Relaxed structures: Sc2Ir

In Sc2Ir, one Ir atom in 8 was replaced by Co or Ru. All runs used one cell of 24 atoms, in which the atoms and the lattice relaxed.

Sc2Ir (Fd-3m), relaxed in r2SCAN:
{"group": "Fd-3m", "origin": 2, "cell": {"a": 12.274}, "sites": [["Ir", "32e", 0.0345, 0.0345, 0.2155], ["Sc", "16c", 0, 0, 0], ["Sc", "48f", 0.0631, 0.375, 0.875]]}

Sc2Ir (Fd-3m), relaxed in PBEsol:
{"group": "Fd-3m", "origin": 2, "cell": {"a": 12.166}, "sites": [["Ir", "32e", 0.0349, 0.0349, 0.2151], ["Sc", "16c", 0, 0, 0], ["Sc", "48f", 0.0635, 0.375, 0.875]]}

Sc2Ir (Fd-3m), relaxed in HSE06:
{"group": "Fd-3m", "origin": 2, "cell": {"a": 12.267}, "sites": [["Ir", "32e", 0.0348, 0.0348, 0.2152], ["Sc", "16c", 0, 0, 0], ["Sc", "48f", 0.0632, 0.375, 0.875]]}

Co substituting for Ir in Sc2Ir (Fd-3m), 1 in 8, relaxed in r2SCAN:
{"group": "R3m", "cell": {"a": 8.65, "c": 21.207}, "sites": [["Co", "3a", 0, 0, 0.1612], ["Ir", "3a", 0, 0, 0.589], ["Ir", "9b", 0.0916, 0.5458, 0.1374], ["Ir", "9b", 0.213, 0.4259, 0.9476], ["Sc", "3a", 0, 0, 0.3762], ["Sc", "9b", 0.0082, 0.5041, 0.8743], ["Sc", "9b", 0.0839, 0.5419, 0.4788], ["Sc", "9b", 0.0843, 0.5422, 0.73], ["Sc", "9b", 0.2072, 0.4145, 0.6033], ["Sc", "9b", 0.2077, 0.4153, 0.3531]]}

Co substituting for Ir in Sc2Ir (Fd-3m), 1 in 8, relaxed in PBEsol:
{"group": "R3m", "cell": {"a": 8.571, "c": 21.032}, "sites": [["Co", "3a", 0, 0, 0.1608], ["Ir", "3a", 0, 0, 0.5881], ["Ir", "9b", 0.093, 0.5465, 0.138], ["Ir", "9b", 0.2137, 0.4273, 0.948], ["Sc", "3a", 0, 0, 0.3766], ["Sc", "9b", 0.0096, 0.5048, 0.8743], ["Sc", "9b", 0.084, 0.542, 0.4786], ["Sc", "9b", 0.0844, 0.5422, 0.73], ["Sc", "9b", 0.207, 0.4139, 0.6031], ["Sc", "9b", 0.2075, 0.4151, 0.3529]]}

Co substituting for Ir in Sc2Ir (Fd-3m), 1 in 8, relaxed in HSE06:
{"group": "R3m", "cell": {"a": 8.643, "c": 21.221}, "sites": [["Co", "3a", 0, 0, 0.1605], ["Ir", "3a", 0, 0, 0.5881], ["Ir", "9b", 0.092, 0.546, 0.1386], ["Ir", "9b", 0.2138, 0.4275, 0.9487], ["Sc", "3a", 0, 0, 0.3775], ["Sc", "9b", 0.0109, 0.5054, 0.8744], ["Sc", "9b", 0.0844, 0.5422, 0.7293], ["Sc", "9b", 0.0852, 0.5426, 0.4781], ["Sc", "9b", 0.2068, 0.4137, 0.6027], ["Sc", "9b", 0.2078, 0.4156, 0.3528]]}

Ru substituting for Ir in Sc2Ir (Fd-3m), 1 in 8, relaxed in r2SCAN:
{"group": "R3m", "cell": {"a": 8.667, "c": 21.286}, "sites": [["Ir", "3a", 0, 0, 0.5899], ["Ir", "9b", 0.0915, 0.5458, 0.1369], ["Ir", "9b", 0.2123, 0.4247, 0.9476], ["Ru", "3a", 0, 0, 0.1611], ["Sc", "3a", 0, 0, 0.3754], ["Sc", "9b", 0.0029, 0.5015, 0.8748], ["Sc", "9b", 0.0817, 0.5409, 0.4787], ["Sc", "9b", 0.0824, 0.5412, 0.7295], ["Sc", "9b", 0.2073, 0.4146, 0.6035], ["Sc", "9b", 0.2078, 0.4156, 0.3534]]}

Ru substituting for Ir in Sc2Ir (Fd-3m), 1 in 8, relaxed in PBEsol:
{"group": "R3m", "cell": {"a": 8.591, "c": 21.1}, "sites": [["Ir", "3a", 0, 0, 0.5894], ["Ir", "9b", 0.0929, 0.5464, 0.1371], ["Ir", "9b", 0.2132, 0.4265, 0.9474], ["Ru", "3a", 0, 0, 0.1613], ["Sc", "3a", 0, 0, 0.3755], ["Sc", "9b", 0.0031, 0.5015, 0.8748], ["Sc", "9b", 0.0817, 0.5408, 0.4789], ["Sc", "9b", 0.0822, 0.5411, 0.7296], ["Sc", "9b", 0.2071, 0.4143, 0.6034], ["Sc", "9b", 0.2077, 0.4153, 0.3534]]}

Ru substituting for Ir in Sc2Ir (Fd-3m), 1 in 8, relaxed in HSE06:
{"group": "R3m", "cell": {"a": 8.657, "c": 21.304}, "sites": [["Ir", "3a", 0, 0, 0.5889], ["Ir", "9b", 0.0924, 0.5462, 0.1379], ["Ir", "9b", 0.2136, 0.4272, 0.9483], ["Ru", "3a", 0, 0, 0.1605], ["Sc", "3a", 0, 0, 0.3765], ["Sc", "9b", 0.0052, 0.5026, 0.8749], ["Sc", "9b", 0.0824, 0.5412, 0.7292], ["Sc", "9b", 0.0826, 0.5413, 0.478], ["Sc", "9b", 0.2069, 0.4137, 0.6032], ["Sc", "9b", 0.2081, 0.4162, 0.3533]]}
